Relaxed structures: SnGeO2

In SnGeO2, every Ge atom was replaced by Mg, Zn or Cd. Each began in the structure of SnGeO2, and the atoms and the lattice relaxed within its symmetry.

SnMgO2 (Cm), relaxed in rev-vdW-DF2 (VASP):
{"group": "Cm", "cell": {"a": 4.926, "b": 4.439, "c": 10.174, "beta": 90.77}, "sites": [["Mg", "2a", 0.4527, 0, 0.2704], ["Mg", "2a", 0.4579, 0.5, 0.4588], ["O", "2a", 0.0284, 0, 0.263], ["O", "2a", 0.034, 0.5, 0.4664], ["O", "2a", 0.0387, 0.5, 0.0839], ["O", "2a", 0.0541, 0, 0.6454], ["Sn", "2a", 0.4579, 0.5, 0.0277], ["Sn", "2a", 0.4763, 0, 0.7014]]}

SnZnO2 (Cm), unstable to distortion according to a learned potential, relaxed in rev-vdW-DF2 (VASP):
{"group": "Cm", "cell": {"a": 5.154, "b": 4.674, "c": 9.726, "beta": 91.73}, "sites": [["O", "2a", 0.0393, 0.5, 0.0867], ["O", "2a", 0.0404, 0, 0.2605], ["O", "2a", 0.0522, 0.5, 0.4688], ["O", "2a", 0.0706, 0, 0.6427], ["Sn", "2a", 0.4432, 0.5, 0.0351], ["Sn", "2a", 0.4797, 0, 0.6939], ["Zn", "2a", 0.4323, 0, 0.2753], ["Zn", "2a", 0.4423, 0.5, 0.4539]]}

SnCdO2 (Cm), unstable to distortion according to a learned potential, relaxed in rev-vdW-DF2 (VASP):
{"group": "Cm", "cell": {"a": 5.271, "b": 4.755, "c": 10.354, "beta": 94.5}, "sites": [["Cd", "2a", 0.438, 0.5, 0.5342], ["Cd", "2a", 0.4691, 0, 0.7365], ["O", "2a", 0.0199, 0, 0.3311], ["O", "2a", 0.0332, 0, 0.7545], ["O", "2a", 0.1123, 0.5, 0.9402], ["O", "2a", 0.4969, 0, 0.5165], ["Sn", "2a", 0.0162, 0, 0.9756], ["Sn", "2a", 0.4146, 0, 0.2945]]}

SnCdO2 (Cm), held on the lattice of SnGeO2, relaxed in rev-vdW-DF2 (VASP):
{"group": "Cm", "cell": {"a": 4.878, "b": 4.703, "c": 11.585, "beta": 91.02}, "sites": [["Cd", "2a", 0.4861, 0, 0.2706], ["Cd", "2a", 0.4938, 0.5, 0.4587], ["O", "2a", 0.0064, 0.5, 0.4768], ["O", "2a", 0.0264, 0.5, 0.0806], ["O", "2a", 0.05, 0, 0.6486], ["O", "2a", 0.4972, 0.5, 0.2526], ["Sn", "2a", 0.4566, 0.5, 0.0427], ["Sn", "2a", 0.4835, 0, 0.6864]]}
